Relaxed structures: Zn3CdTe2Se2

In Zn3CdTe2Se2, one Cd atom in 4 was replaced by Ga or Sb. All runs used one cell of 32 atoms, in which the atoms and the lattice relaxed.

Zn3CdTe2Se2 (Cmm2), relaxed in LDA (CP2K):
{"group": "Cmm2", "cell": {"a": 8.36, "b": 8.403, "c": 5.902}, "sites": [["Cd", "2b", 0, 0.5, 0.9784], ["Se", "4e", 0, 0.2377, 0.7401], ["Te", "4d", 0.2409, 0, 0.2615], ["Zn", "2a", 0, 0, 0.9826], ["Zn", "4c", 0.25, 0.25, 0.5179]]}

Ga substituting for Cd in Zn3CdTe2Se2 (Cmm2), 1 in 4, relaxed in r2SCAN (VASP) (doubtful: two programs disagree under PBEsol):
{"group": "Fmm2", "cell": {"a": 16.861, "b": 17.197, "c": 11.915}, "sites": [["Cd", "4a", 0, 0, 0.26], ["Cd", "8b", 0.25, 0.25, 0.2628], ["Ga", "4a", 0, 0, 0.7693], ["Se", "8c", 0, 0.1298, 0.3795], ["Se", "8c", 0, 0.1321, 0.8747], ["Se", "16e", 0.249, 0.1181, 0.3797], ["Te", "8d", 0.1238, 0, 0.6237], ["Te", "8d", 0.1303, 0, 0.1172], ["Te", "16e", 0.1209, 0.2494, 0.1178], ["Zn", "8c", 0, 0.2472, 0.258], ["Zn", "8d", 0.249, 0, 0.7585], ["Zn", "16e", 0.124, 0.1247, 0.4929], ["Zn", "16e", 0.125, 0.125, 0.99]]}

Ga substituting for Cd in Zn3CdTe2Se2 (Cmm2), 1 in 4, relaxed in PBEsol (GPAW) (doubtful: two programs disagree under PBEsol):
{"group": "Fmm2", "cell": {"a": 16.724, "b": 17.045, "c": 11.827}, "sites": [["Cd", "4a", 0, 0, 0.7599], ["Cd", "8b", 0.25, 0.25, 0.2622], ["Ga", "4a", 0, 0, 0.2675], ["Se", "8c", 0, 0.1296, 0.8793], ["Se", "8c", 0, 0.1315, 0.3748], ["Se", "16e", 0.2489, 0.1186, 0.8797], ["Te", "8d", 0.1246, 0, 0.1231], ["Te", "8d", 0.1302, 0, 0.6179], ["Te", "16e", 0.121, 0.2492, 0.6181], ["Zn", "8c", 0, 0.2475, 0.7577], ["Zn", "8d", 0.2491, 0, 0.2592], ["Zn", "16e", 0.1239, 0.125, 0.9932], ["Zn", "16e", 0.1252, 0.1247, 0.4902]]}

Ga substituting for Cd in Zn3CdTe2Se2 (Cmm2), 1 in 4, relaxed in LDA (CP2K):
{"group": "Fmm2", "cell": {"a": 16.618, "b": 16.936, "c": 11.749}, "sites": [["Cd", "4a", 0, 0, 0.2607], ["Cd", "8b", 0.25, 0.25, 0.263], ["Ga", "4a", 0, 0, 0.7676], ["Se", "8c", 0, 0.1301, 0.3794], ["Se", "8c", 0, 0.1312, 0.8744], ["Se", "16e", 0.2488, 0.1182, 0.3801], ["Te", "8d", 0.1243, 0, 0.6236], ["Te", "8d", 0.1304, 0, 0.1176], ["Te", "16e", 0.1209, 0.2492, 0.1178], ["Zn", "8c", 0, 0.2478, 0.2578], ["Zn", "8d", 0.2491, 0, 0.7593], ["Zn", "16e", 0.1238, 0.1249, 0.4929], ["Zn", "16e", 0.1251, 0.1246, 0.9896]]}

Sb substituting for Cd in Zn3CdTe2Se2 (Cmm2), 1 in 4, relaxed in r2SCAN (VASP):
{"group": "Fmm2", "cell": {"a": 16.79, "b": 17.437, "c": 11.927}, "sites": [["Cd", "4a", 0, 0, 0.7546], ["Cd", "8b", 0.25, 0.25, 0.267], ["Sb", "4a", 0, 0, 0.3141], ["Se", "8c", 0, 0.1262, 0.8767], ["Se", "8c", 0, 0.1525, 0.3814], ["Se", "16e", 0.2472, 0.1172, 0.8776], ["Te", "8d", 0.1212, 0, 0.1247], ["Te", "8d", 0.13, 0, 0.6098], ["Te", "16e", 0.1233, 0.2494, 0.117], ["Zn", "8c", 0, 0.2385, 0.7502], ["Zn", "8d", 0.2495, 0, 0.255], ["Zn", "16e", 0.1229, 0.1233, 0.9929], ["Zn", "16e", 0.1273, 0.1279, 0.4879]]}

Sb substituting for Cd in Zn3CdTe2Se2 (Cmm2), 1 in 4, relaxed in PBEsol (GPAW):
{"group": "Fmm2", "cell": {"a": 16.652, "b": 17.309, "c": 11.785}, "sites": [["Cd", "4a", 0, 0, 0.7542], ["Cd", "8b", 0.25, 0.25, 0.2674], ["Sb", "4a", 0, 0, 0.3171], ["Se", "8c", 0, 0.1254, 0.877], ["Se", "8c", 0, 0.1537, 0.38], ["Se", "16e", 0.247, 0.1173, 0.8775], ["Te", "8d", 0.1204, 0, 0.1268], ["Te", "8d", 0.1296, 0, 0.609], ["Te", "16e", 0.1238, 0.2499, 0.1168], ["Zn", "8c", 0, 0.2369, 0.7488], ["Zn", "8d", 0.2496, 0, 0.2546], ["Zn", "16e", 0.1229, 0.1232, 0.9941], ["Zn", "16e", 0.1267, 0.1276, 0.4869]]}

Sb substituting for Cd in Zn3CdTe2Se2 (Cmm2), 1 in 4, relaxed in LDA (CP2K):
{"group": "Fmm2", "cell": {"a": 16.559, "b": 17.2, "c": 11.722}, "sites": [["Cd", "4a", 0, 0, 0.7553], ["Cd", "8b", 0.25, 0.25, 0.2681], ["Sb", "4a", 0, 0, 0.3169], ["Se", "8c", 0, 0.126, 0.8774], ["Se", "8c", 0, 0.1538, 0.3804], ["Se", "16e", 0.2471, 0.1169, 0.8778], ["Te", "8d", 0.121, 0, 0.1261], ["Te", "8d", 0.1296, 0, 0.6091], ["Te", "16e", 0.1237, 0.2499, 0.1166], ["Zn", "8c", 0, 0.2371, 0.7489], ["Zn", "8d", 0.2499, 0, 0.2547], ["Zn", "16e", 0.123, 0.1233, 0.9935], ["Zn", "16e", 0.1266, 0.1276, 0.4867]]}
